Relaxed structures from a DFT study of P on Ga's site in GaSb (F-43m); neutral

They can include metastable forms, forms that only their symmetry keeps from distorting, and reference structures, such as a clean host or a free molecule. Many lattices were held, and may come from another functional.

A supercell with the defect (31 Ga, 1 P and 32 Sb atoms), relaxed in r2SCAN:
64
Lattice="0 12.2716 0 -12.2716 0 0 0 0 12.2716" pbc="T T T"
Ga -3.075 3.071 0.009
Ga -9.198 9.192 0.011
P -0.002 12.269 0
Sb -4.607 1.531 1.533
Sb -7.671 4.599 1.533
Sb -1.536 4.602 1.534
Sb -10.738 7.658 1.533
Sb -4.602 7.666 1.533
Sb -7.665 10.731 1.534
Sb -10.713 1.553 1.558
Sb -1.559 10.709 1.557
Ga -3.076 0.008 3.073
Ga -6.141 3.066 3.068
Ga -0.011 3.071 3.074
Ga -9.202 6.127 3.069
Ga -3.071 6.136 3.068
Ga -12.261 9.191 3.073
Ga -6.131 9.198 3.069
Ga -9.195 12.255 3.075
Sb -7.671 1.531 4.601
Sb -1.536 1.532 4.605
Sb -10.738 4.599 4.601
Sb -4.602 4.598 4.6
Sb -7.671 7.667 4.6
Sb -1.535 7.666 4.6
Sb -10.737 10.731 4.605
Sb -4.602 10.735 4.601
Ga -9.203 3.066 6.13
Ga -3.071 3.066 6.139
Ga -6.138 6.132 6.134
Ga -0.002 6.133 6.135
Ga -9.203 9.198 6.14
Ga -3.071 9.198 6.129
Ga -6.137 12.268 6.135
Ga -0.002 12.266 6.133
Sb -10.738 1.53 7.662
Sb -4.603 1.531 7.669
Sb -7.671 4.598 7.67
Sb -1.535 4.598 7.669
Sb -10.739 7.667 7.67
Sb -4.603 7.667 7.668
Sb -7.671 10.734 7.669
Sb -1.536 10.731 7.663
Ga -9.198 0.008 9.195
Ga -12.261 3.071 9.194
Ga -6.132 3.066 9.201
Ga -9.203 6.137 9.201
Ga -3.072 6.127 9.2
Ga -6.143 9.198 9.2
Ga -0.012 9.193 9.197
Ga -3.078 12.254 9.194
Sb -7.666 1.532 10.736
Sb -1.56 1.553 10.71
Sb -10.738 4.602 10.735
Sb -4.602 4.598 10.737
Sb -7.671 7.666 10.737
Sb -1.536 7.659 10.735
Sb -10.714 10.712 10.715
Sb -4.609 10.731 10.735
Ga -9.197 3.072 12.26
Ga -6.137 6.132 12.27
Ga -0.002 6.13 12.27
Ga -3.076 9.192 12.259
Ga -6.137 12.267 12.269

A supercell with the defect (107 Ga, 1 P and 108 Sb atoms), relaxed in r2SCAN:
216
Lattice="0 18.4074 0 -18.4074 0 0 0 0 18.4074" pbc="T T T"
Ga -6.143 0.002 -0.001
Ga -15.35 3.057 0.012
Ga -9.204 3.071 0.001
Ga -3.096 3.096 0.009
Ga -12.272 6.135 0.001
Ga 0.001 6.139 -0.001
Ga -15.336 9.202 0.001
Ga -9.2 9.207 -0.001
Ga -3.069 9.203 0
Ga -18.405 12.264 -0.002
Ga -6.128 12.278 -0.001
Ga -15.311 15.312 0.011
Ga -9.203 15.338 0
Sb -10.738 1.534 1.536
Sb -4.615 1.545 1.532
Sb -13.809 4.598 1.535
Sb -7.672 4.606 1.534
Sb -1.534 4.606 1.534
Sb -16.873 7.669 1.536
Sb -10.737 7.671 1.535
Sb -4.604 7.67 1.535
Sb -13.802 10.736 1.533
Sb -7.665 10.741 1.534
Sb -1.534 10.736 1.535
Sb -16.864 13.792 1.531
Sb -10.736 13.803 1.535
Sb -4.585 13.823 1.526
Sb -13.797 16.872 1.534
Sb -7.671 16.873 1.535
Sb -1.525 16.882 1.525
Sb -16.853 1.55 1.619
Ga -9.204 0 3.069
Ga -3.058 0.037 3.058
Ga -12.271 3.07 3.069
Ga -6.145 3.075 3.074
Ga -0.01 3.093 3.094
Ga -15.337 6.137 3.069
Ga -9.203 6.139 3.068
Ga -3.07 6.139 3.07
Ga -12.269 9.204 3.068
Ga -6.133 9.208 3.067
Ga 0 9.203 3.068
Ga -15.333 12.263 3.073
Ga -9.199 12.274 3.067
Ga -3.063 12.279 3.064
Ga -18.37 15.349 3.058
Ga -12.266 15.337 3.07
Ga -6.129 15.343 3.064
Ga -15.31 18.396 3.093
Sb -13.796 1.539 4.616
Sb -7.673 1.534 4.605
Sb -1.532 1.544 4.615
Sb -16.87 4.612 4.616
Sb -10.736 4.603 4.603
Sb -4.604 4.604 4.604
Sb -13.804 7.671 4.603
Sb -7.669 7.672 4.602
Sb -1.535 7.671 4.604
Sb -16.873 10.734 4.604
Sb -10.735 10.738 4.602
Sb -4.6 10.742 4.6
Sb -13.804 13.804 4.603
Sb -7.665 13.807 4.6
Sb -1.526 13.822 4.586
Sb -16.863 16.877 4.615
Sb -10.737 16.872 4.604
Sb -4.584 16.88 4.585
Ga -12.261 0.004 6.141
Ga -6.128 0.001 6.128
Ga 0.001 0.002 6.142
Ga -15.339 3.071 6.14
Ga -9.207 3.068 6.14
Ga -3.074 3.075 6.145
Ga -18.404 6.146 6.141
Ga -12.271 6.137 6.136
Ga -6.137 6.139 6.137
Ga -15.34 9.201 6.14
Ga -9.202 9.206 6.135
Ga -3.067 9.208 6.133
Ga -12.268 12.271 6.136
Ga -6.132 12.275 6.133
Ga 0.002 12.278 6.128
Ga -15.333 15.335 6.144
Ga -9.199 15.341 6.134
Ga -3.063 15.343 6.129
Sb -16.873 1.535 7.674
Sb -10.739 1.535 7.679
Sb -4.605 1.534 7.673
Sb -13.805 4.603 7.673
Sb -7.67 4.602 7.671
Sb -1.534 4.606 7.672
Sb -16.873 7.669 7.679
Sb -10.737 7.67 7.67
Sb -4.601 7.672 7.669
Sb -13.805 10.737 7.67
Sb -7.668 10.739 7.669
Sb -1.533 10.741 7.666
Sb -16.873 13.803 7.672
Sb -10.735 13.806 7.669
Sb -4.6 13.807 7.666
Sb -13.802 16.874 7.671
Sb -7.665 16.874 7.666
Sb -1.534 16.873 7.671
Ga -15.337 -0.001 9.204
Ga -9.201 0.002 9.199
Ga -3.069 0 9.204
Ga -12.274 3.07 9.208
Ga -6.141 3.067 9.207
Ga -0.001 3.07 9.205
Ga -15.338 6.134 9.207
Ga -9.204 6.136 9.205
Ga -3.068 6.139 9.203
Ga -12.271 9.203 9.204
Ga -6.135 9.206 9.202
Ga 0.001 9.207 9.2
Ga -15.34 12.267 9.206
Ga -9.202 12.272 9.202
Ga -3.066 12.274 9.2
Ga -12.269 15.339 9.203
Ga -6.133 15.34 9.199
Ga 0.001 15.338 9.204
Sb -13.809 1.533 10.741
Sb -7.68 1.534 10.738
Sb -1.536 1.534 10.738
Sb -16.874 4.599 10.741
Sb -10.74 4.602 10.74
Sb -4.603 4.603 10.737
Sb -13.806 7.667 10.739
Sb -7.67 7.67 10.738
Sb -1.535 7.671 10.737
Sb -16.873 10.727 10.738
Sb -10.737 10.737 10.737
Sb -4.601 10.738 10.736
Sb -13.804 13.804 10.737
Sb -7.668 13.806 10.736
Sb -1.534 13.803 10.737
Sb -16.873 16.871 10.738
Sb -10.736 16.872 10.736
Sb -4.603 16.872 10.737
Ga -12.272 -0.001 12.271
Ga -6.143 0.003 12.259
Ga 0.001 0 12.267
Ga -15.344 3.064 12.279
Ga -9.208 3.07 12.273
Ga -3.07 3.07 12.27
Ga -12.272 6.135 12.271
Ga -6.136 6.137 12.271
Ga -0.001 6.135 12.271
Ga -15.338 9.199 12.273
Ga -9.204 9.203 12.271
Ga -3.068 9.204 12.269
Ga -18.403 12.266 12.261
Ga -12.271 12.271 12.271
Ga -6.136 12.27 12.268
Ga -15.337 15.338 12.271
Ga -9.203 15.339 12.268
Ga -3.069 15.337 12.268
Sb -16.882 1.526 13.816
Sb -10.741 1.533 13.808
Sb -4.619 1.539 13.793
Sb -13.808 4.599 13.808
Sb -7.673 4.602 13.805
Sb -1.535 4.599 13.808
Sb -16.874 7.665 13.808
Sb -10.74 7.667 13.805
Sb -4.603 7.671 13.805
Sb -13.805 10.734 13.805
Sb -7.67 10.737 13.805
Sb -1.533 10.735 13.802
Sb -16.868 13.791 13.797
Sb -10.736 13.804 13.804
Sb -4.603 13.803 13.804
Sb -13.809 16.873 13.809
Sb -7.672 16.873 13.802
Sb -1.534 16.872 13.802
Ga -9.204 -0.001 15.337
Ga -12.279 3.064 15.343
Ga -6.141 3.07 15.338
Ga -0.014 3.057 15.349
Ga -15.344 6.128 15.343
Ga -9.208 6.134 15.338
Ga -3.069 6.137 15.337
Ga -12.273 9.199 15.337
Ga -6.14 9.201 15.34
Ga -0.001 9.202 15.337
Ga -15.337 12.266 15.338
Ga -9.207 12.267 15.34
Ga -3.073 12.263 15.333
Ga -12.27 15.338 15.337
Ga -6.144 15.334 15.333
Ga -0.009 15.313 15.314
Ga -15.35 18.396 15.35
Ga -3.098 18.397 15.309
Sb -13.816 1.526 16.881
Sb -7.674 1.535 16.873
Sb -1.625 1.554 16.851
Sb -16.882 4.59 16.881
Sb -10.741 4.599 16.874
Sb -4.617 4.614 16.869
Sb -13.808 7.665 16.874
Sb -7.68 7.67 16.873
Sb -1.535 7.669 16.873
Sb -16.872 10.733 16.872
Sb -10.738 10.727 16.873
Sb -4.604 10.734 16.873
Sb -13.795 13.791 16.868
Sb -7.672 13.802 16.873
Sb -1.531 13.792 16.865
Sb -16.853 16.788 16.857
Sb -10.737 16.871 16.873
Sb -4.616 16.876 16.864
P -18.392 0.018 18.389
Ga -12.266 0.002 18.405
Ga -6.143 6.147 18.404
Ga -12.26 12.266 18.403
Ga -3.058 15.35 18.37

A supercell with the defect (31 Ga, 1 P and 32 Sb atoms), relaxed in HSE06 with r2SCAN's correction to the forces for the k-mesh:
64
Lattice="0 12.2056 0 -12.2056 0 0 0 0 12.2056" pbc="T T T"
Ga -6.103 0 0
P 0 0 0
Ga -3.058 3.058 0.01
Ga -6.103 6.103 0
Ga 0 6.103 0
Ga -9.148 9.147 0.01
Sb -10.656 1.549 1.549
Sb -4.581 1.527 1.526
Sb -7.628 4.577 1.525
Sb -1.526 4.581 1.526
Sb -10.679 7.625 1.526
Sb -4.577 7.629 1.525
Sb -7.624 10.679 1.526
Sb -1.549 10.657 1.549
Ga -3.058 0.009 3.058
Ga -6.107 3.052 3.053
Ga -0.01 3.058 3.058
Ga -9.153 6.099 3.053
Ga -3.053 6.107 3.053
Ga -12.196 9.147 3.058
Ga -6.099 9.153 3.053
Ga -9.148 12.196 3.058
Sb -7.628 1.526 4.577
Sb -1.526 1.527 4.581
Sb -10.68 4.577 4.577
Sb -4.576 4.577 4.576
Sb -7.629 7.629 4.576
Sb -1.525 7.629 4.577
Sb -10.679 10.679 4.581
Sb -4.577 10.68 4.577
Ga -6.103 0 6.103
Ga 0 0 6.103
Ga -9.153 3.052 6.099
Ga -3.053 3.052 6.107
Ga -6.103 6.103 6.103
Ga 0 6.103 6.103
Ga -9.153 9.153 6.107
Ga -3.053 9.153 6.099
Sb -10.679 1.527 7.625
Sb -4.577 1.526 7.628
Sb -7.629 4.577 7.629
Sb -1.525 4.577 7.628
Sb -10.68 7.629 7.628
Sb -4.576 7.629 7.629
Sb -7.628 10.68 7.628
Sb -1.526 10.679 7.625
Ga -9.148 0.009 9.148
Ga -12.196 3.058 9.148
Ga -0.01 9.147 9.148
Ga -3.058 12.196 9.148
Ga -6.099 3.052 9.153
Ga -9.153 6.107 9.153
Ga -3.053 6.099 9.153
Ga -6.107 9.153 9.153
Sb -7.624 1.527 10.679
Sb -1.549 1.549 10.656
Sb -10.679 4.581 10.679
Sb -4.577 4.577 10.68
Sb -7.628 7.629 10.68
Sb -1.526 7.625 10.679
Sb -10.656 10.657 10.656
Sb -4.581 10.679 10.679
Ga -9.148 3.058 12.196
Ga -3.058 9.147 12.196

A supercell with the defect (31 Ga, 1 P and 32 Sb atoms), relaxed in PBEsol with r2SCAN's correction to the forces for the k-mesh:
64
Lattice="0 12.2541 0 -12.2541 0 0 0 0 12.2541" pbc="T T T"
Ga -6.127 0 0
P 0 0 0
Ga -3.069 3.069 0.016
Ga -6.127 6.127 0
Ga 0 6.127 0
Ga -9.185 9.185 0.016
Sb -10.71 1.545 1.544
Sb -4.602 1.534 1.533
Sb -7.661 4.593 1.532
Sb -1.533 4.603 1.533
Sb -10.72 7.652 1.533
Sb -4.593 7.661 1.532
Sb -7.652 10.721 1.533
Sb -1.544 10.71 1.544
Ga -3.069 0.015 3.069
Ga -6.133 3.066 3.066
Ga -0.016 3.069 3.069
Ga -9.188 6.121 3.066
Ga -3.066 6.132 3.066
Ga -12.239 9.185 3.069
Ga -6.122 9.188 3.066
Ga -9.185 12.238 3.069
Sb -7.661 1.532 4.593
Sb -1.533 1.534 4.602
Sb -10.722 4.593 4.593
Sb -4.595 4.595 4.595
Sb -7.659 7.66 4.595
Sb -1.532 7.661 4.593
Sb -10.72 10.721 4.602
Sb -4.593 10.722 4.593
Ga -6.127 0 6.127
Ga 0 0 6.127
Ga -9.188 3.066 6.122
Ga -3.066 3.066 6.133
Ga -6.127 6.127 6.127
Ga 0 6.127 6.127
Ga -9.188 9.188 6.133
Ga -3.066 9.188 6.122
Sb -10.72 1.534 7.652
Sb -4.593 1.532 7.661
Sb -7.659 4.595 7.659
Sb -1.532 4.593 7.661
Sb -10.722 7.661 7.661
Sb -4.595 7.66 7.659
Sb -7.661 10.722 7.661
Sb -1.533 10.721 7.652
Ga -9.185 0.015 9.185
Ga -12.239 3.069 9.185
Ga -6.122 3.066 9.188
Ga -9.188 6.132 9.188
Ga -3.066 6.121 9.188
Ga -6.133 9.188 9.188
Ga -0.016 9.185 9.185
Ga -3.069 12.238 9.185
Sb -7.652 1.534 10.721
Sb -1.544 1.545 10.71
Sb -10.72 4.603 10.721
Sb -4.593 4.593 10.722
Sb -7.661 7.661 10.722
Sb -1.533 7.652 10.721
Sb -10.71 10.71 10.71
Sb -4.602 10.721 10.721
Ga -9.185 3.069 12.239
Ga -3.069 9.185 12.239
